Relaxed structures from a DFT study of Si on Se's site in As2Se3 (P21/c)

They can include metastable forms and reference structures, such as a clean host or a free molecule. Learned potentials proposed many of the starting structures, and made any amorphous part.

A periodic cell (As24Se35Si, charge -2), relaxed in r2SCAN+rVV10:
60
Lattice="0 9.9959 0 0.1042 0 12.0943 12.9675 0 0.0064" pbc="T T T"
As 7.874 6.681 0.052
As 12.529 6.766 0.177
Se 8.584 8.746 1.072
Se 0.255 8.756 1.288
Se 6.276 2.03 1.47
Se 1.9 2.092 1.46
Se 10.616 2.09 1.463
Se 4.138 8.813 1.516
Se 10.875 5.931 1.789
Se 2.035 5.61 1.949
Se 6.51 5.892 1.941
As 10.25 8.072 2.712
As 5.963 8.027 2.94
As 1.64 7.673 2.986
As 4.826 3.011 3.182
As 9.205 3.111 3.187
As 0.592 3.243 3.177
Se 8.602 0.968 4.136
Se 4.257 0.883 4.198
Se 12.904 1.035 4.165
Se 8.95 7.091 4.5
Se 4.712 6.977 4.725
Se 12.986 6.963 4.766
Se 2.221 3.817 4.86
Se 6.364 3.804 4.888
Se 10.675 3.917 4.925
As 2.706 1.713 5.905
As 7.072 1.73 5.865
As 11.422 1.817 5.888
As 10.46 8.275 6.063
As 6.213 8.197 6.24
As 1.522 8.262 6.183
Se 2.277 6.223 7.2
Se 6.952 6.184 7.269
Si 10.613 6.201 7.409
Se 4.146 2.892 7.524
Se 8.451 2.948 7.493
Se 12.871 2.998 7.497
Se 4.582 9.065 7.841
Se 8.926 9.219 7.772
Se 0.164 9.128 7.963
As 3.953 6.932 8.76
As 8.753 7.029 8.754
As 12.394 6.988 8.911
As 7.089 1.884 9.213
As 11.424 2.018 9.191
As 2.745 1.883 9.257
Se 2.214 4.046 10.196
Se 6.468 4.012 10.186
Se 10.787 4.143 10.182
Se 2.675 7.965 10.568
Se 11.212 8.039 10.741
Se 6.291 7.787 10.821
Se 8.7 1.179 10.876
Se 12.923 1.247 10.938
Se 4.294 1.126 10.964
As 4.97 3.212 11.939
As 0.661 3.327 11.925
As 9.305 3.252 11.925
As 4.314 6.969 12.091

A periodic cell (As24Se35Si), relaxed in r2SCAN+rVV10:
60
Lattice="0 9.9959 0 0.1042 0 12.0943 12.9675 0 0.0064" pbc="T T T"
As 3.893 6.716 0.128
As 8.184 6.719 0.16
As 12.421 6.738 0.236
Se 4.548 8.782 1.148
Se 0.143 8.792 1.234
Se 8.774 8.808 1.176
Se 1.879 1.999 1.494
Se 6.261 2.057 1.496
Se 10.531 2.133 1.522
Se 2.368 5.912 1.862
Se 6.667 5.904 1.895
Se 10.891 5.915 1.966
As 1.842 8.049 2.803
As 6.105 8.043 2.848
As 10.266 8.033 2.923
As 0.485 3.049 3.204
As 4.797 3.027 3.196
As 9.161 3.229 3.239
Se 4.234 0.887 4.171
Se 12.77 0.949 4.193
Se 8.594 1.077 4.176
Se 4.634 7.033 4.548
Se 0.353 6.957 4.627
Se 8.801 7.029 4.597
Se 2.055 3.766 4.896
Se 6.308 3.837 4.901
Se 10.727 3.957 4.955
As 2.709 1.687 5.897
As 7.049 1.792 5.908
As 11.312 1.84 5.931
As 1.916 8.062 6.099
As 10.042 8.543 6.075
As 5.991 8.253 6.19
Si 11.678 6.963 6.795
Se 6.641 6.188 7.222
Se 2.456 6.061 7.256
Se 4.123 2.858 7.525
Se 8.426 3.01 7.539
Se 12.79 2.958 7.548
Se 12.999 8.74 7.743
Se 4.453 9.049 7.918
Se 8.706 9.105 7.973
As 3.98 6.911 8.936
As 8.24 6.917 8.882
As 12.389 6.694 9.048
As 11.361 1.94 9.237
As 2.743 1.855 9.265
As 7.038 1.974 9.261
Se 2.145 3.984 10.227
Se 6.424 4.09 10.241
Se 10.79 4.074 10.216
Se 2.548 7.894 10.646
Se 6.857 7.893 10.635
Se 11.077 7.869 10.717
Se 4.332 1.149 10.948
Se 12.88 1.123 10.935
Se 8.605 1.226 10.953
As 0.603 3.183 11.942
As 4.928 3.228 11.97
As 9.257 3.299 11.96

A periodic cell (As24Se35Si, charge +2), relaxed in r2SCAN+rVV10:
60
Lattice="0 9.9959 0 0.1042 0 12.0943 12.9675 0 0.0064" pbc="T T T"
As 3.757 6.616 0.126
As 12.468 6.675 0.175
As 8.108 6.76 0.177
Se 8.776 8.847 1.136
Se 0.203 8.775 1.155
Se 4.058 8.744 1.349
Se 1.887 1.945 1.466
Se 6.292 1.988 1.484
Se 10.549 2.136 1.494
Se 2.23 5.792 1.858
Se 10.901 5.924 1.875
Se 6.533 5.974 1.874
As 1.923 8.059 2.653
As 10.327 8.073 2.818
As 5.931 8.058 2.893
As 0.484 2.972 3.179
As 4.81 2.951 3.172
As 9.188 3.251 3.2
Se 8.583 1.118 4.143
Se 4.252 0.831 4.201
Se 12.782 0.901 4.21
Se 4.629 6.967 4.614
Se 8.904 7.101 4.576
Se 2.075 3.719 4.847
Se 6.289 3.822 4.872
Se 10.761 3.959 4.915
Se 0.051 6.831 5.04
As 2.696 1.676 5.904
As 7.071 1.816 5.911
As 11.342 1.871 5.929
As 9.991 8.749 6.002
As 1.918 8.043 6.213
As 5.983 8.263 6.217
Si 11.758 7.443 6.85
Se 6.629 6.177 7.215
Se 2.501 5.995 7.267
Se 4.122 2.84 7.521
Se 12.822 2.999 7.527
Se 8.452 3.057 7.517
Se 0.298 8.933 7.949
Se 4.373 9.006 7.907
Se 8.707 9.12 7.981
As 4.041 6.838 8.94
As 8.185 6.925 8.892
As 12.572 6.667 8.968
As 7.075 2.006 9.239
As 11.368 1.985 9.209
As 2.756 1.842 9.279
Se 10.827 4.116 10.191
Se 2.178 3.969 10.251
Se 6.454 4.1 10.252
Se 2.518 7.822 10.611
Se 11.16 7.793 10.569
Se 6.809 7.944 10.639
Se 4.372 1.118 10.933
Se 12.865 1.117 10.902
Se 8.665 1.244 10.904
As 0.604 3.149 11.935
As 9.282 3.308 11.933
As 4.978 3.179 11.97

A periodic cell (As24Se35Si, charge -1, atomic moments summing to 0.5 μB), relaxed in r2SCAN+rVV10:
60
Lattice="0 9.9959 0 0.1042 0 12.0943 12.9675 0 0.0064" pbc="T T T"
As 7.835 6.669 0.068
As 12.552 6.713 0.194
Se 8.601 8.735 1.048
Se 0.226 8.746 1.257
Se 6.302 2.039 1.468
Se 1.923 2.057 1.469
Se 10.595 2.129 1.496
Se 4.096 8.824 1.495
Se 10.879 5.899 1.787
Se 2.055 5.64 1.909
Se 6.463 5.902 1.946
As 10.259 8.055 2.669
As 1.651 7.701 2.946
As 5.927 8.05 2.921
As 4.843 3.005 3.18
As 0.616 3.22 3.173
As 9.191 3.18 3.218
Se 4.28 0.882 4.207
Se 8.638 1.026 4.154
Se 12.897 1.048 4.179
Se 8.929 7.074 4.455
Se 4.684 6.996 4.708
Se 12.984 6.955 4.736
Se 2.234 3.811 4.859
Se 6.37 3.812 4.889
Se 10.723 3.942 4.951
As 2.734 1.718 5.913
As 7.085 1.749 5.88
As 11.43 1.84 5.913
As 10.44 8.297 5.963
As 1.53 8.244 6.14
As 6.18 8.207 6.223
Se 2.287 6.218 7.18
Se 6.901 6.156 7.219
Se 4.166 2.902 7.532
Se 8.473 2.952 7.515
Se 12.85 3.049 7.527
Si 10.596 6.415 7.478
Se 4.58 9.057 7.848
Se 8.949 9.126 7.803
Se 0.116 9.053 7.923
As 3.946 6.925 8.769
As 8.637 6.934 8.769
As 12.488 6.914 8.925
As 7.101 1.903 9.239
As 11.428 2.022 9.229
As 2.772 1.888 9.265
Se 2.224 4.042 10.211
Se 6.47 4.029 10.195
Se 10.831 4.147 10.223
Se 2.644 7.965 10.554
Se 11.215 7.936 10.701
Se 6.277 7.826 10.848
Se 8.718 1.199 10.896
Se 12.938 1.21 10.941
Se 4.322 1.12 10.963
As 4.975 3.211 11.944
As 0.678 3.285 11.934
As 9.297 3.28 11.94
As 4.266 6.962 12.091

A periodic cell (As24Se35Si, charge +1, atomic moments summing to 0.5 μB), relaxed in r2SCAN+rVV10:
60
Lattice="0 9.9959 0 0.1042 0 12.0943 12.9675 0 0.0064" pbc="T T T"
As 3.844 6.657 0.152
As 8.147 6.723 0.174
As 12.452 6.692 0.221
Se 8.79 8.817 1.147
Se 4.391 8.749 1.2
Se 0.139 8.771 1.211
Se 1.895 1.966 1.468
Se 6.279 2.02 1.481
Se 10.548 2.127 1.5
Se 2.273 5.873 1.891
Se 6.62 5.92 1.897
Se 10.892 5.893 1.921
As 1.835 8.047 2.754
As 6.023 8.047 2.855
As 10.323 8.04 2.854
As 0.502 3.008 3.181
As 4.81 2.993 3.175
As 9.177 3.235 3.205
Se 8.575 1.095 4.134
Se 4.246 0.862 4.173
Se 12.792 0.921 4.192
Se 4.613 7.004 4.572
Se 8.892 7.062 4.602
Se 2.076 3.749 4.862
Se 6.306 3.833 4.879
Se 10.747 3.939 4.928
Se 12.987 6.866 5.004
As 2.713 1.685 5.888
As 7.055 1.801 5.895
As 11.345 1.846 5.923
As 9.985 8.708 6.026
As 1.881 8.03 6.146
As 5.968 8.247 6.195
Si 11.727 7.384 6.884
Se 6.618 6.177 7.215
Se 2.433 6.027 7.292
Se 4.128 2.852 7.514
Se 8.444 3.015 7.517
Se 12.809 2.98 7.531
Se 0.23 8.926 7.932
Se 4.374 9.017 7.891
Se 8.695 9.103 7.995
As 8.204 6.9 8.881
As 12.558 6.707 9.014
As 3.991 6.877 8.954
As 7.058 1.977 9.241
As 11.378 1.953 9.223
As 2.754 1.851 9.261
Se 2.168 3.977 10.233
Se 6.448 4.082 10.237
Se 10.811 4.087 10.19
Se 11.137 7.807 10.629
Se 6.836 7.899 10.638
Se 2.535 7.857 10.658
Se 4.351 1.125 10.929
Se 12.887 1.121 10.922
Se 8.643 1.225 10.918
As 0.615 3.17 11.937
As 9.276 3.294 11.935
As 4.955 3.195 11.96

A periodic cell (As24Se35Si, charge -2), relaxed in r2SCAN+rVV10:
60
Lattice="0 9.9959 0 0.1042 0 12.0943 12.9675 0 0.0064" pbc="T T T"
As 3.574 6.663 0.188
As 8.079 6.699 0.173
As 12.624 6.754 0.364
Se 4.34 8.748 1.16
Se 8.733 8.755 1.205
Se 12.732 8.999 1.229
Se 2.117 2.067 1.339
Se 10.62 1.921 1.445
Se 6.257 2.027 1.485
Se 1.92 6.003 1.755
Se 6.543 5.892 1.893
Se 10.998 5.889 1.997
As 5.898 8.03 2.83
As 10.275 8.007 2.915
As 0.627 3.026 3.026
As 1.231 8.851 3.128
As 9.253 2.929 3.194
As 4.82 3.026 3.192
Se 4.249 0.852 4.078
Se 8.514 0.852 4.189
Si 0.533 0.969 4.262
Se 8.877 6.938 4.621
Se 4.489 7.064 4.582
Se 0.15 7.259 4.663
Se 10.896 3.528 4.846
Se 2.101 3.751 4.843
Se 6.45 3.819 4.803
As 2.475 1.505 5.66
As 11.62 1.427 5.811
As 7.016 1.784 5.908
As 5.958 8.227 6.186
As 10.273 8.165 6.224
As 1.61 8.285 6.325
Se 2.343 6.177 7.204
Se 10.903 6.112 7.286
Se 6.589 6.183 7.262
Se 12.851 2.77 7.454
Se 8.511 2.933 7.472
Se 4.448 3.218 7.556
Se 4.478 9.09 7.925
Se 8.736 9.073 7.909
Se 0.085 9.021 8.052
As 3.87 6.951 8.919
As 8.203 6.959 8.923
As 3.004 2.126 9.034
As 12.421 6.886 9.03
As 6.987 2.089 9.193
As 11.475 1.869 9.26
Se 10.842 4.013 10.205
Se 2.318 4.177 10.16
Se 6.662 4.174 10.354
Se 2.436 7.983 10.618
Se 6.778 7.922 10.673
Se 11.038 7.903 10.69
Se 4.427 1.255 10.849
Se 8.579 1.174 10.869
Se 0.171 1.263 10.878
As 9.31 3.174 11.923
As 0.838 3.359 11.89
As 5.008 3.28 11.96

A periodic cell (As24Se35Si), relaxed in r2SCAN+rVV10:
60
Lattice="0 9.9959 0 0.1042 0 12.0943 12.9675 0 0.0064" pbc="T T T"
As 3.766 6.757 0.139
As 8.11 6.76 0.141
As 12.452 6.847 0.173
Se 4.459 8.81 1.165
Se 8.724 8.818 1.194
Se 0.143 8.905 1.2
Se 1.929 2.066 1.338
Se 10.595 2.028 1.481
Se 6.217 2.105 1.476
Se 6.591 5.909 1.856
Se 2.247 5.953 1.863
Se 10.933 5.982 1.879
As 0.317 2.93 2.918
As 6.012 8.026 2.852
As 1.691 8.089 2.874
As 10.295 8.08 2.88
As 4.83 3.067 3.226
As 9.18 3.058 3.218
Se 4.33 0.866 4.098
Se 8.576 0.914 4.159
Si 0.461 1.224 4.591
Se 0.268 7.05 4.564
Se 4.609 7.008 4.58
Se 8.927 7.036 4.604
Se 6.426 3.796 4.883
Se 10.72 3.792 4.89
Se 1.693 3.389 4.951
As 7.096 1.735 5.912
As 11.425 1.711 5.917
As 2.923 1.44 5.955
As 1.685 8.219 6.173
As 6.025 8.214 6.184
As 10.339 8.246 6.212
Se 2.317 6.131 7.185
Se 6.69 6.168 7.231
Se 11.008 6.189 7.248
Se 4.227 2.967 7.473
Se 8.466 2.964 7.535
Se 12.714 2.877 7.592
Se 4.507 9.046 7.904
Se 0.194 9.088 7.904
Se 8.825 9.095 7.928
As 3.872 6.915 8.873
As 8.241 6.967 8.909
As 12.568 6.977 8.924
As 2.792 1.985 9.178
As 7.029 1.991 9.249
As 11.269 1.948 9.294
Se 2.203 4.121 10.118
Se 6.472 4.12 10.24
Se 10.72 4.101 10.251
Se 2.495 7.976 10.598
Se 6.812 7.966 10.62
Se 11.156 8.028 10.627
Se 4.306 1.228 10.916
Se 12.925 1.24 10.913
Se 8.554 1.221 10.982
As 0.674 3.32 11.837
As 4.919 3.303 11.94
As 9.255 3.28 11.994

A periodic cell (As24Se35Si, charge +2), relaxed in r2SCAN+rVV10:
60
Lattice="0 9.9959 0 0.1042 0 12.0943 12.9675 0 0.0064" pbc="T T T"
As 8.158 6.773 0.138
As 12.485 6.794 0.135
As 3.891 6.869 0.071
Se 0.139 8.845 1.2
Se 8.826 8.777 1.237
Se 4.56 8.865 1.194
Se 6.229 1.953 1.516
Se 1.826 2.134 1.501
Se 6.616 5.871 1.811
Se 10.949 5.864 1.803
Se 2.393 5.989 1.759
Se 10.785 1.627 2.001
As 1.751 8.06 2.828
As 10.388 7.937 2.883
As 6.06 7.967 2.872
As 0.788 3.675 3.054
As 8.836 2.754 3.205
As 4.853 3.028 3.23
Si 12.002 2.315 3.793
Se 4.275 0.893 4.197
Se 8.387 0.696 4.329
Se 0.355 7.031 4.544
Se 8.956 6.915 4.579
Se 4.62 6.956 4.565
Se 6.538 3.733 4.861
Se 10.452 3.739 4.899
Se 2.196 3.857 4.957
As 2.761 1.707 5.902
As 6.883 1.633 6.003
As 11.291 1.578 5.953
As 6.049 8.149 6.167
As 1.716 8.232 6.179
As 10.367 8.16 6.157
Se 11.046 6.145 7.231
Se 6.681 6.119 7.265
Se 2.366 6.209 7.26
Se 12.753 2.821 7.441
Se 4.133 2.931 7.527
Se 8.384 2.8 7.576
Se 8.857 9.024 7.878
Se 0.166 9.093 7.866
Se 4.553 9.077 7.854
As 8.266 6.933 8.904
As 3.928 7.008 8.916
As 12.603 6.977 8.904
As 11.339 1.901 9.23
As 7.139 1.727 9.332
As 2.715 1.971 9.27
Se 10.679 4.099 10.078
Se 2.157 4.122 10.199
Se 6.812 3.959 10.411
Se 6.892 8.006 10.617
Se 11.172 7.981 10.614
Se 2.545 8.077 10.608
Se 4.322 1.221 10.941
Se 12.921 1.216 10.924
Se 8.769 1.121 11.028
As 9.034 3.434 11.681
As 0.598 3.301 11.893
As 4.994 3.229 12.026

A periodic cell (As24Se35Si, charge +1, atomic moments summing to 0.5 μB), relaxed in r2SCAN+rVV10:
60
Lattice="0 9.9959 0 0.1042 0 12.0943 12.9675 0 0.0064" pbc="T T T"
As 8.173 6.76 0.12
As 12.494 6.782 0.133
As 3.927 6.851 0.084
Se 0.182 8.831 1.194
Se 8.824 8.796 1.2
Se 4.586 8.865 1.187
Se 6.227 2.054 1.429
Se 1.834 2.105 1.527
Se 6.639 5.872 1.808
Se 10.956 5.873 1.803
Se 2.422 5.963 1.768
Se 10.887 1.551 2.064
As 1.784 8.038 2.823
As 6.1 7.976 2.857
As 10.379 7.961 2.855
As 0.784 3.635 3.08
As 8.923 2.688 3.176
As 4.883 3.056 3.181
Si 12.066 2.234 3.872
Se 4.285 0.927 4.158
Se 8.416 0.682 4.364
Se 0.379 7.029 4.543
Se 8.969 6.915 4.559
Se 4.652 6.971 4.551
Se 6.583 3.745 4.807
Se 10.495 3.695 4.905
Se 2.201 3.863 4.966
As 2.744 1.699 5.866
As 11.32 1.569 6.037
As 6.904 1.686 6.008
As 1.752 8.217 6.18
As 6.065 8.173 6.157
As 10.364 8.162 6.152
Se 6.699 6.133 7.232
Se 11.055 6.145 7.226
Se 2.386 6.19 7.265
Se 12.755 2.839 7.507
Se 4.1 2.888 7.523
Se 8.357 2.85 7.608
Se 8.868 9.012 7.88
Se 0.191 9.082 7.857
Se 4.566 9.068 7.858
As 8.271 6.914 8.901
As 3.966 6.986 8.908
As 12.606 6.97 8.9
As 2.656 1.921 9.253
As 6.968 1.871 9.334
As 11.329 1.929 9.294
Se 6.335 4.043 10.189
Se 2.097 4.085 10.179
Se 10.772 4.113 10.163
Se 2.573 8.031 10.608
Se 6.894 7.991 10.607
Se 11.186 7.985 10.614
Se 4.187 1.182 10.975
Se 12.912 1.177 10.961
Se 8.632 1.277 11.029
As 9.203 3.425 11.847
As 0.584 3.264 11.92
As 4.857 3.275 11.941

A periodic cell (As24Se35Si, charge -2), relaxed in r2SCAN+rVV10:
60
Lattice="0 9.9959 0 0.1042 0 12.0943 12.9675 0 0.0064" pbc="T T T"
As 12.395 6.704 0.141
As 7.997 6.695 0.164
As 3.645 6.768 0.223
Se 12.936 8.841 1.089
Se 8.687 8.732 1.191
Se 4.399 8.82 1.194
Se 6.281 2.018 1.45
Se 10.674 1.962 1.456
Se 2.002 2.125 1.454
Se 10.906 5.813 1.852
Se 6.501 5.888 1.929
Se 2.024 5.975 1.964
As 10.354 7.942 2.805
As 1.474 8.159 2.844
As 5.902 8.025 2.892
As 0.555 3.24 3.094
As 9.289 2.963 3.196
As 4.876 3.057 3.167
Se 4.251 0.937 4.163
Se 8.62 0.853 4.166
Se 12.934 0.484 4.326
Se 4.481 7.044 4.619
Se 8.989 6.965 4.572
Si 12.779 8.073 4.695
Se 2.083 3.845 4.778
Se 6.482 3.77 4.835
Se 10.896 3.583 4.887
As 2.765 1.746 5.9
As 7.103 1.702 5.888
As 11.41 1.482 5.968
As 10.545 8.068 6.087
As 5.969 8.234 6.21
As 1.594 8.392 6.301
Se 2.172 6.226 7.236
Se 6.601 6.168 7.229
Se 11.009 6.057 7.278
Se 4.225 2.996 7.438
Se 12.833 2.825 7.482
Se 8.525 2.906 7.485
Se 4.474 9.062 7.941
Se 8.691 9.122 7.927
Se 13.034 9.087 8.099
As 3.807 6.918 8.891
As 8.176 7.027 8.883
As 12.507 6.903 8.977
As 7.145 1.869 9.219
As 2.827 2.021 9.177
As 11.471 1.904 9.278
Se 2.275 4.163 10.132
Se 6.603 4.032 10.209
Se 10.822 4.038 10.227
Se 6.702 7.889 10.663
Se 11.032 7.899 10.656
Se 2.444 7.976 10.65
Se 8.712 1.112 10.901
Se 4.372 1.195 10.857
Se 0.128 1.257 10.919
As 5.027 3.245 11.898
As 0.785 3.332 11.948
As 9.335 3.171 11.958

A periodic cell (As24Se35Si, charge -2, atomic moments summing to 0.9 μB), relaxed in r2SCAN+rVV10:
60
Lattice="0 9.9959 0 0.1042 0 12.0943 12.9675 0 0.0064" pbc="T T T"
As 12.393 6.73 0.11
As 8.127 6.739 0.168
As 3.744 6.78 0.172
Se 0.061 8.795 1.112
Se 8.804 8.746 1.223
Se 4.47 8.824 1.17
Se 1.939 2.039 1.463
Se 6.254 2.021 1.484
Se 10.615 1.981 1.475
Se 10.943 5.782 1.862
Se 6.575 5.891 1.877
Se 2.205 5.95 1.889
As 6.019 8.028 2.85
As 10.473 7.894 2.921
As 1.551 8.059 2.887
As 0.479 3.058 3.159
As 4.873 3.059 3.212
As 9.228 3.052 3.182
Se 12.921 0.866 4.216
Se 4.206 0.955 4.197
Se 8.645 0.868 4.263
Se 8.987 7.014 4.614
Se 4.591 7.061 4.587
Si 12.928 7.291 4.593
Se 10.787 3.811 4.808
Se 2.016 3.877 4.824
Se 6.472 3.777 4.869
As 7.114 1.698 5.924
As 11.39 1.668 5.907
As 2.7 1.819 5.909
As 6.043 8.238 6.184
As 10.488 8.197 6.171
As 1.523 8.358 6.154
Se 6.684 6.176 7.223
Se 2.259 6.3 7.175
Se 10.983 6.086 7.306
Se 12.801 2.94 7.492
Se 4.144 3.024 7.492
Se 8.511 2.955 7.521
Se 4.549 9.098 7.913
Se 8.864 9.065 7.887
Se 12.986 9.117 7.935
As 8.27 6.946 8.892
As 12.511 6.918 8.942
As 3.873 6.986 8.857
As 7.107 1.949 9.247
As 2.753 1.985 9.216
As 11.422 1.961 9.23
Se 2.174 4.102 10.22
Se 6.529 4.08 10.238
Se 10.833 4.089 10.229
Se 6.837 7.931 10.625
Se 11.066 7.93 10.631
Se 2.491 7.991 10.612
Se 4.319 1.194 10.892
Se 8.65 1.154 10.926
Se 13.007 1.199 10.896
As 4.989 3.239 11.941
As 0.658 3.256 11.945
As 9.339 3.205 11.969

A periodic cell (As24Se35Si), relaxed in r2SCAN+rVV10:
60
Lattice="0 9.9959 0 0.1042 0 12.0943 12.9675 0 0.0064" pbc="T T T"
As 8.11 6.603 0.175
As 12.52 6.682 0.172
As 3.795 6.708 0.254
Se 0.106 8.835 1.038
Se 8.796 8.668 1.142
Se 4.616 8.784 1.111
Se 10.502 1.948 1.442
Se 1.925 2.018 1.432
Se 6.198 2.008 1.46
Se 11.064 5.835 1.939
Se 6.597 5.864 1.954
Se 2.228 6.094 2.066
As 10.413 7.967 2.838
As 1.764 8.35 2.755
As 6.083 8.033 2.884
As 0.475 2.932 3.139
As 4.799 3.047 3.172
As 9.111 2.967 3.167
Se 12.648 0.645 4.15
Se 4.192 0.93 4.175
Se 8.501 0.855 4.17
Se 9.027 7.006 4.602
Se 4.573 7.16 4.606
Si 0.139 8.234 4.607
Se 1.913 3.778 4.813
Se 6.374 3.782 4.848
Se 10.706 3.691 4.852
As 2.689 1.745 5.898
As 7.002 1.717 5.895
As 11.222 1.646 5.967
As 6.088 8.24 6.231
As 10.414 8.221 6.228
As 1.762 8.61 6.379
Se 2.306 6.39 7.074
Se 6.729 6.129 7.164
Se 11.136 6.154 7.179
Se 8.441 2.902 7.499
Se 12.695 2.858 7.487
Se 4.08 2.97 7.486
Se 8.836 8.998 7.985
Se 4.705 9.025 8.076
Se 0.121 9.155 8.114
As 8.277 6.844 8.889
As 3.928 6.892 8.857
As 12.625 6.929 8.926
As 2.677 1.944 9.221
As 7.029 1.881 9.222
As 11.322 1.887 9.265
Se 6.459 4.016 10.201
Se 10.743 4.027 10.221
Se 2.112 4.079 10.196
Se 6.816 7.781 10.626
Se 2.576 7.9 10.641
Se 11.138 7.812 10.65
Se 8.571 1.107 10.913
Se 4.244 1.17 10.894
Se 12.935 1.189 10.917
As 4.926 3.229 11.92
As 9.221 3.179 11.929
As 0.6 3.252 11.931

A periodic cell (As24Se35Si, atomic moments summing to 1.1 μB), relaxed in r2SCAN+rVV10:
60
Lattice="0 9.9959 0 0.1042 0 12.0943 12.9675 0 0.0064" pbc="T T T"
As 8.244 6.718 0.148
As 12.533 6.727 0.113
As 3.938 6.835 0.086
Se 0.195 8.777 1.16
Se 8.963 8.766 1.163
Se 4.569 8.872 1.172
Se 10.448 1.956 1.495
Se 6.093 2.119 1.544
Se 1.755 2.24 1.557
Se 2.429 5.902 1.733
Se 11.032 5.83 1.838
Se 6.685 5.937 1.85
As 1.736 7.916 2.8
As 6.138 8.074 2.831
As 10.496 7.947 2.863
As 0.09 3.253 3.079
As 9.016 2.955 3.198
As 4.715 3.126 3.287
Se 8.442 0.849 4.211
Se 4.093 0.984 4.249
Se 12.944 1.119 4.238
Si 0.442 6.74 4.556
Se 9.029 6.996 4.552
Se 4.732 7.075 4.554
Se 1.37 4.584 4.724
Se 6.351 3.821 4.923
Se 10.549 3.771 4.894
As 6.955 1.731 5.932
As 11.311 1.729 5.928
As 2.698 1.666 6.058
As 1.788 8.084 6.162
As 6.143 8.249 6.187
As 10.485 8.16 6.152
Se 11.133 6.099 7.188
Se 6.787 6.181 7.217
Se 2.563 6.116 7.253
Se 8.379 2.9 7.562
Se 12.68 2.936 7.561
Se 4.113 2.952 7.556
Se 0.285 8.977 7.866
Se 9.003 9.032 7.888
Se 4.643 9.093 7.9
As 8.373 6.924 8.884
As 12.667 6.889 8.898
As 4.095 6.988 8.915
As 6.945 1.925 9.28
As 11.287 1.906 9.279
As 2.665 1.989 9.271
Se 10.667 4.036 10.234
Se 2.075 4.122 10.223
Se 6.43 4.068 10.272
Se 11.232 7.916 10.59
Se 2.621 8.006 10.57
Se 6.987 7.952 10.614
Se 8.499 1.133 10.967
Se 4.191 1.226 10.992
Se 12.889 1.189 10.951
As 0.524 3.302 11.909
As 9.175 3.195 11.967
As 4.848 3.308 11.97

A periodic cell (As24Se35Si, charge +2), relaxed in r2SCAN+rVV10:
60
Lattice="0 9.9959 0 0.1042 0 12.0943 12.9675 0 0.0064" pbc="T T T"
As 12.493 6.621 0.074
As 8.177 6.705 0.152
As 3.767 6.877 0.178
Se 8.941 8.756 1.117
Se 0.081 8.673 1.206
Se 4.097 8.909 1.408
Se 10.53 1.897 1.503
Se 1.732 2.125 1.54
Se 6.067 2.079 1.545
Se 10.913 5.719 1.721
Se 2.253 5.755 1.741
Se 6.528 6.06 1.83
As 10.418 7.83 2.773
As 5.972 8.193 2.827
As 1.529 7.732 2.87
As 0.116 3.062 3.088
As 9.039 2.898 3.167
As 4.81 3.283 3.231
Se 8.442 0.814 4.22
Se 12.913 0.999 4.293
Se 3.856 1.321 4.279
Se 8.903 6.942 4.482
Se 4.731 7.121 4.612
Se 1.706 4.392 4.717
Se 10.518 3.745 4.888
Se 6.453 3.86 4.886
Si 0.565 6.521 5.04
As 6.953 1.755 5.917
As 10.381 8.253 5.903
As 11.263 1.729 5.952
As 2.542 2.18 6.08
As 2.023 8.152 6.206
As 6.183 8.275 6.233
Se 11.696 6.236 6.632
Se 6.696 6.156 7.241
Se 2.735 6.146 7.323
Se 8.392 2.872 7.563
Se 12.611 2.98 7.565
Se 4.127 3.1 7.611
Se 0.458 9.157 7.812
Se 9.175 8.861 7.873
Se 4.7 9.147 7.954
As 12.977 7.063 8.841
As 8.343 6.789 8.869
As 4.191 7.054 9.03
As 6.976 1.91 9.294
As 11.289 1.863 9.281
As 2.629 2.063 9.292
Se 10.699 3.983 10.25
Se 6.47 4.056 10.296
Se 2.032 4.162 10.293
Se 11.326 7.863 10.444
Se 2.534 8.037 10.584
Se 7.032 7.954 10.557
Se 8.547 1.094 10.947
Se 12.926 1.15 10.922
Se 4.166 1.236 10.967
As 0.476 3.255 11.934
As 9.21 3.149 11.986
As 4.859 3.295 11.971

A periodic cell (As24Se35Si, charge -1, atomic moments summing to 0.5 μB), relaxed in r2SCAN+rVV10:
60
Lattice="0 9.9959 0 0.1042 0 12.0943 12.9675 0 0.0064" pbc="T T T"
As 12.394 6.714 0.142
As 8.001 6.669 0.179
As 3.663 6.766 0.241
Se 12.927 8.854 1.077
Se 8.696 8.714 1.183
Se 4.411 8.822 1.183
Se 10.642 1.959 1.448
Se 2.026 2.136 1.421
Se 6.29 2.013 1.451
Se 10.916 5.814 1.864
Se 6.499 5.888 1.946
Se 2.063 6.054 2.001
As 10.356 7.943 2.814
As 1.498 8.245 2.831
As 5.921 8.034 2.894
As 0.618 3.244 3.057
As 9.266 2.967 3.186
As 4.9 3.054 3.173
Se 4.248 0.939 4.148
Se 8.616 0.858 4.163
Se 12.85 0.514 4.313
Se 8.98 6.981 4.578
Se 4.49 7.08 4.624
Si 12.793 8.12 4.678
Se 2.093 3.845 4.811
Se 6.486 3.773 4.849
Se 10.89 3.598 4.867
As 7.113 1.703 5.893
As 2.756 1.763 5.879
As 11.359 1.52 5.981
As 10.5 8.109 6.114
As 5.992 8.23 6.224
As 1.599 8.456 6.319
Se 6.611 6.155 7.225
Se 2.184 6.294 7.178
Se 10.999 6.083 7.252
Se 12.81 2.831 7.489
Se 8.531 2.91 7.487
Se 4.195 2.979 7.458
Se 8.701 9.101 7.936
Se 4.519 9.05 7.996
Se 13.012 9.103 8.111
As 3.824 6.925 8.884
As 8.181 6.997 8.891
As 12.496 6.911 8.966
As 7.155 1.859 9.215
As 2.811 1.962 9.194
As 11.434 1.906 9.271
Se 2.233 4.105 10.144
Se 6.601 4.018 10.203
Se 10.817 4.042 10.223
Se 6.71 7.864 10.669
Se 11.023 7.887 10.653
Se 2.455 7.967 10.652
Se 8.709 1.112 10.908
Se 4.372 1.194 10.876
Se 13.06 1.231 10.922
As 0.727 3.311 11.897
As 5.038 3.253 11.905
As 9.317 3.18 11.953
